Relaxed structures: MgSn3O4

In MgSn3O4 at 4.5 GPa, every O atom was replaced by S or Se. Each began in the structure of MgSn3O4, and the atoms and the lattice relaxed at 4.5 GPa within its symmetry.

MgSn3O4 (Pmm2), at 4.5 GPa, relaxed in rev-vdW-DF2 (VASP):
{"group": "Pmm2", "cell": {"a": 3.738, "b": 7.66, "c": 4.406}, "sites": [["Mg", "1c", 0.5, 0, 0.8451], ["O", "1a", 0, 0, 0.9871], ["O", "1b", 0, 0.5, 0.9976], ["O", "2h", 0.5, 0.2514, 0.9793], ["Sn", "1d", 0.5, 0.5, 0.7276], ["Sn", "2g", 0, 0.2484, 0.2421]]}

MgSn3S4 (Pmm2), at 4.5 GPa, relaxed in rev-vdW-DF2 (VASP):
{"group": "Pmm2", "cell": {"a": 3.948, "b": 11.095, "c": 3.95}, "sites": [["Mg", "1c", 0.5, 0, 0.7502], ["S", "1a", 0, 0, 0.2499], ["S", "1b", 0, 0.5, 0.2499], ["S", "2h", 0.5, 0.2303, 0.75], ["Sn", "1d", 0.5, 0.5, 0.7499], ["Sn", "2g", 0, 0.2426, 0.25]]}

MgSn3Se4 (Pmmm), at 4.5 GPa, relaxed in rev-vdW-DF2 (VASP):
{"group": "Pmmm", "cell": {"a": 4.094, "b": 4.097, "c": 11.506}, "sites": [["Mg", "1b", 0.5, 0, 0], ["Se", "1e", 0, 0.5, 0], ["Se", "1g", 0, 0.5, 0.5], ["Se", "2s", 0.5, 0, 0.2341], ["Sn", "1d", 0.5, 0, 0.5], ["Sn", "2r", 0, 0.5, 0.2448]]}

MgSn3Se4 (Pmmm), at 4.5 GPa, relaxed in LDA (CP2K):
{"group": "Pmmm", "cell": {"a": 4.027, "b": 4.033, "c": 11.335}, "sites": [["Mg", "1b", 0.5, 0, 0], ["Se", "1e", 0, 0.5, 0], ["Se", "1g", 0, 0.5, 0.5], ["Se", "2s", 0.5, 0, 0.2375], ["Sn", "1d", 0.5, 0, 0.5], ["Sn", "2r", 0, 0.5, 0.2456]]}
